Relaxed structures: Si4C3Ge

Hydrostatic pressure was applied to Si4C3Ge. The atoms and the lattice relaxed at each pressure.

Si4C3Ge (P-43m), relaxed in WC (GPAW):
{"group": "P-43m", "cell": {"a": 4.666}, "sites": [["C", "3d", 0, 0, 0.5], ["Ge", "1b", 0.5, 0.5, 0.5], ["Si", "4e", 0.2263, 0.2263, 0.2263]]}

Si4C3Ge (P-43m), at 4 GPa, relaxed in r2SCAN (VASP):
{"group": "P-43m", "cell": {"a": 4.624}, "sites": [["C", "3d", 0, 0, 0.5], ["Ge", "1b", 0.5, 0.5, 0.5], ["Si", "4e", 0.2276, 0.2276, 0.2276]]}

Si4C3Ge (P-43m), at 4 GPa, relaxed in PBEsol (Quantum ESPRESSO):
{"group": "P-43m", "cell": {"a": 4.615}, "sites": [["C", "3d", 0, 0, 0.5], ["Ge", "1b", 0.5, 0.5, 0.5], ["Si", "4e", 0.2263, 0.2263, 0.2263]]}

Si4C3Ge (P-43m), at 4 GPa, relaxed in WC (GPAW):
{"group": "P-43m", "cell": {"a": 4.629}, "sites": [["C", "3d", 0, 0, 0.5], ["Ge", "1b", 0.5, 0.5, 0.5], ["Si", "4e", 0.2258, 0.2258, 0.2258]]}

Si4C3Ge (P-43m), at 4 GPa, relaxed in MS2 (GPAW):
{"group": "P-43m", "cell": {"a": 4.635}, "sites": [["C", "3d", 0, 0, 0.5], ["Ge", "1b", 0.5, 0.5, 0.5], ["Si", "4e", 0.2268, 0.2268, 0.2268]]}

Si4C3Ge (P-43m), at 8 GPa, relaxed in r2SCAN (VASP):
{"group": "P-43m", "cell": {"a": 4.591}, "sites": [["C", "3d", 0, 0, 0.5], ["Ge", "1b", 0.5, 0.5, 0.5], ["Si", "4e", 0.2272, 0.2272, 0.2272]]}

Si4C3Ge (P-43m), at 8 GPa, relaxed in PBEsol (Quantum ESPRESSO):
{"group": "P-43m", "cell": {"a": 4.582}, "sites": [["C", "3d", 0, 0, 0.5], ["Ge", "1b", 0.5, 0.5, 0.5], ["Si", "4e", 0.2259, 0.2259, 0.2259]]}

Si4C3Ge (P-43m), at 8 GPa, relaxed in WC (GPAW):
{"group": "P-43m", "cell": {"a": 4.596}, "sites": [["C", "3d", 0, 0, 0.5], ["Ge", "1b", 0.5, 0.5, 0.5], ["Si", "4e", 0.2254, 0.2254, 0.2254]]}

Si4C3Ge (P-43m), at 8 GPa, relaxed in MS2 (GPAW):
{"group": "P-43m", "cell": {"a": 4.603}, "sites": [["C", "3d", 0, 0, 0.5], ["Ge", "1b", 0.5, 0.5, 0.5], ["Si", "4e", 0.2264, 0.2264, 0.2264]]}

Si4C3Ge (P-43m), at 16 GPa, relaxed in r2SCAN (VASP):
{"group": "P-43m", "cell": {"a": 4.533}, "sites": [["C", "3d", 0, 0, 0.5], ["Ge", "1b", 0.5, 0.5, 0.5], ["Si", "4e", 0.2264, 0.2264, 0.2264]]}

Si4C3Ge (P-43m), at 16 GPa, relaxed in PBEsol (Quantum ESPRESSO):
{"group": "P-43m", "cell": {"a": 4.524}, "sites": [["C", "3d", 0, 0, 0.5], ["Ge", "1b", 0.5, 0.5, 0.5], ["Si", "4e", 0.2252, 0.2252, 0.2252]]}

Si4C3Ge (P-43m), at 16 GPa, relaxed in WC (GPAW):
{"group": "P-43m", "cell": {"a": 4.538}, "sites": [["C", "3d", 0, 0, 0.5], ["Ge", "1b", 0.5, 0.5, 0.5], ["Si", "4e", 0.2246, 0.2246, 0.2246]]}

Si4C3Ge (P-43m), at 16 GPa, relaxed in MS2 (GPAW):
{"group": "P-43m", "cell": {"a": 4.546}, "sites": [["C", "3d", 0, 0, 0.5], ["Ge", "1b", 0.5, 0.5, 0.5], ["Si", "4e", 0.2257, 0.2257, 0.2257]]}
